Relaxed structures: Y2Pt3PdGa2

One point defect at a time was put into Y2Pt3PdGa2: Y vacancy (next to 6 Ga, 1 Pd and 7 Pt); Ga-on-Pd antisite; Y-on-Pt antisite (next to 3 Ga, 1 Pd, 3 Pt and 4 Y). The perfect cell has 32 atoms. Its lattice was held, and the atoms relaxed.

A neutral Y vacancy (next to 6 Ga, 1 Pd and 7 Pt) in Y2Pt3PdGa2 (P3m1), 32-atom cell, relaxed in r2SCAN:
{"group": "P3m1", "cell": {"a": 8.699, "c": 9.107}, "sites": [["Ga", "1b", "1/3", "2/3", 0.2508], ["Ga", "1b", "1/3", "2/3", 0.7548], ["Ga", "3d", 0.3366, 0.1683, 0.7648], ["Ga", "3d", 0.3374, 0.1687, 0.24], ["Pd", "1a", 0, 0, 0.7146], ["Pd", "3d", 0.5002, 0.0003, 0.6623], ["Pt", "1a", 0, 0, 0.2923], ["Pt", "1c", "2/3", "1/3", 0.163], ["Pt", "1c", "2/3", "1/3", 0.8297], ["Pt", "3d", 0.1692, 0.3384, 0.1687], ["Pt", "3d", 0.1696, 0.3392, 0.8254], ["Pt", "3d", 0.5001, 0.0002, 0.3388], ["Y", "1c", "2/3", "1/3", 0.4966], ["Y", "3d", 0.0062, 0.5031, 0], ["Y", "3d", 0.1573, 0.3146, 0.4961]]}

A neutral Y vacancy (next to 6 Ga, 1 Pd and 7 Pt) in Y2Pt3PdGa2 (P3m1), 32-atom cell, relaxed in PBEsol:
{"group": "P3m1", "cell": {"a": 8.663, "c": 8.977}, "sites": [["Ga", "1b", "1/3", "2/3", 0.2525], ["Ga", "1b", "1/3", "2/3", 0.7522], ["Ga", "3d", 0.3362, 0.1681, 0.765], ["Ga", "3d", 0.3372, 0.1686, 0.2395], ["Pd", "1a", 0, 0, 0.7131], ["Pd", "3d", 0.0003, 0.5001, 0.6626], ["Pt", "1a", 0, 0, 0.2923], ["Pt", "1c", "2/3", "1/3", 0.1626], ["Pt", "1c", "2/3", "1/3", 0.8309], ["Pt", "3d", 0.0003, 0.5002, 0.3384], ["Pt", "3d", 0.1688, 0.3376, 0.1662], ["Pt", "3d", 0.1692, 0.3384, 0.8283], ["Y", "1c", "2/3", "1/3", 0.4972], ["Y", "3d", 0.0061, 0.5031, 0.9998], ["Y", "3d", 0.1568, 0.3137, 0.4966]]}

A neutral Ga-on-Pd antisite in Y2Pt3PdGa2 (P3m1), 32-atom cell, relaxed in r2SCAN:
{"group": "P3m1", "cell": {"a": 8.699, "c": 9.107}, "sites": [["Ga", "1a", 0, 0, 0.6626], ["Ga", "1b", "1/3", "2/3", 0.2437], ["Ga", "1b", "1/3", "2/3", 0.7573], ["Ga", "3d", 0.3309, 0.1655, 0.2492], ["Ga", "3d", 0.3427, 0.1714, 0.7651], ["Pd", "3d", 0.5009, 0.0019, 0.6676], ["Pt", "1a", 0, 0, 0.364], ["Pt", "1c", "2/3", "1/3", 0.1634], ["Pt", "1c", "2/3", "1/3", 0.835], ["Pt", "3d", 0.1609, 0.3218, 0.8156], ["Pt", "3d", 0.1649, 0.3297, 0.1682], ["Pt", "3d", 0.5009, 0.0019, 0.3301], ["Y", "1a", 0, 0, 0.0058], ["Y", "1c", "2/3", "1/3", 0.4961], ["Y", "3d", 0.005, 0.5025, 0.9984], ["Y", "3d", 0.1749, 0.3497, 0.493]]}

A neutral Ga-on-Pd antisite in Y2Pt3PdGa2 (P3m1), 32-atom cell, relaxed in PBEsol:
{"group": "P3m1", "cell": {"a": 8.663, "c": 8.977}, "sites": [["Ga", "1a", 0, 0, 0.6613], ["Ga", "1b", "1/3", "2/3", 0.2435], ["Ga", "1b", "1/3", "2/3", 0.7572], ["Ga", "3d", 0.331, 0.1655, 0.2495], ["Ga", "3d", 0.3424, 0.1712, 0.7645], ["Pd", "3d", 0.5008, 0.0015, 0.667], ["Pt", "1a", 0, 0, 0.3599], ["Pt", "1c", "2/3", "1/3", 0.1636], ["Pt", "1c", "2/3", "1/3", 0.8356], ["Pt", "3d", 0.1615, 0.323, 0.8184], ["Pt", "3d", 0.1651, 0.3301, 0.1668], ["Pt", "3d", 0.5008, 0.0016, 0.3307], ["Y", "1a", 0, 0, 0.0051], ["Y", "1c", "2/3", "1/3", 0.497], ["Y", "3d", 0.0045, 0.5022, 0.9985], ["Y", "3d", 0.1746, 0.3492, 0.4935]]}

A neutral Y-on-Pt antisite (next to 3 Ga, 1 Pd, 3 Pt and 4 Y) in Y2Pt3PdGa2 (P3m1), 32-atom cell, relaxed in r2SCAN:
{"group": "P3m1", "cell": {"a": 8.699, "c": 9.107}, "sites": [["Ga", "1b", "1/3", "2/3", 0.252], ["Ga", "1b", "1/3", "2/3", 0.7715], ["Ga", "3d", 0.3296, 0.1648, 0.7522], ["Ga", "3d", 0.3555, 0.1778, 0.2257], ["Pd", "1a", 0, 0, 0.6459], ["Pd", "3d", 0.5029, 0.0059, 0.6736], ["Pt", "1c", "2/3", "1/3", 0.1526], ["Pt", "1c", "2/3", "1/3", 0.8287], ["Pt", "3d", 0.161, 0.3219, 0.1807], ["Pt", "3d", 0.166, 0.332, 0.8303], ["Pt", "3d", 0.5002, 0.0003, 0.3336], ["Y", "1a", 0, 0, 0.336], ["Y", "1a", 0, 0, 0.9853], ["Y", "1c", "2/3", "1/3", 0.4934], ["Y", "3d", 0.005, 0.5025, 0.9991], ["Y", "3d", 0.1844, 0.3688, 0.513]]}

A neutral Y-on-Pt antisite (next to 3 Ga, 1 Pd, 3 Pt and 4 Y) in Y2Pt3PdGa2 (P3m1), 32-atom cell, relaxed in PBEsol:
{"group": "P3m1", "cell": {"a": 8.663, "c": 8.977}, "sites": [["Ga", "1b", "1/3", "2/3", 0.2495], ["Ga", "1b", "1/3", "2/3", 0.7714], ["Ga", "3d", 0.3303, 0.1651, 0.7514], ["Ga", "3d", 0.3536, 0.1768, 0.2256], ["Pd", "1a", 0, 0, 0.6494], ["Pd", "3d", 0.5028, 0.0055, 0.673], ["Pt", "1c", "2/3", "1/3", 0.1538], ["Pt", "1c", "2/3", "1/3", 0.83], ["Pt", "3d", 0.1616, 0.3232, 0.1784], ["Pt", "3d", 0.166, 0.3321, 0.8317], ["Pt", "3d", 0.5004, 0.0009, 0.3341], ["Y", "1a", 0, 0, 0.3379], ["Y", "1a", 0, 0, 0.986], ["Y", "1c", "2/3", "1/3", 0.4942], ["Y", "3d", 0.0045, 0.5023, 0.9994], ["Y", "3d", 0.1845, 0.3689, 0.5122]]}
